Relaxed structures: HfO2

Films of HfO2 with (100) faces were cut to different thicknesses. Each has the bulk's composition, and bare surfaces. The in-plane lattice was held at the bulk's, and all atoms relaxed.

The (100) surface of HfO2 (P42/nmc), 3.5 Å film, relaxed in r2SCAN (VASP):
6
Lattice="3.561 0 0 0 5.1734 0 0 0 14.7636" pbc="T T F"
O 1.781 1.202 6.447
O 1.781 3.971 6.447
Hf 0 0 6.905
Hf 1.781 2.587 7.858
O 0 1.385 8.317
O 0 3.789 8.317

The (100) surface of HfO2 (P42/nmc), 8.8 Å film, relaxed in r2SCAN (VASP) (doubtful):
15
Lattice="3.561 0 0 0 5.1734 0 0 0 20.0543" pbc="T T F"
O 1.781 3.953 6.399
O 1.781 1.225 6.454
Hf 0 5.081 6.691
Hf 1.781 2.542 8.028
O 0 1.171 8.239
O 0 3.721 8.215
Hf 0 0.166 10.027
O 1.781 1.842 10.027
O 1.781 4.444 10.027
O 0 1.171 11.815
O 0 3.721 11.839
Hf 1.781 2.542 12.026
Hf 0 5.081 13.364
O 1.781 1.225 13.6
O 1.781 3.953 13.655
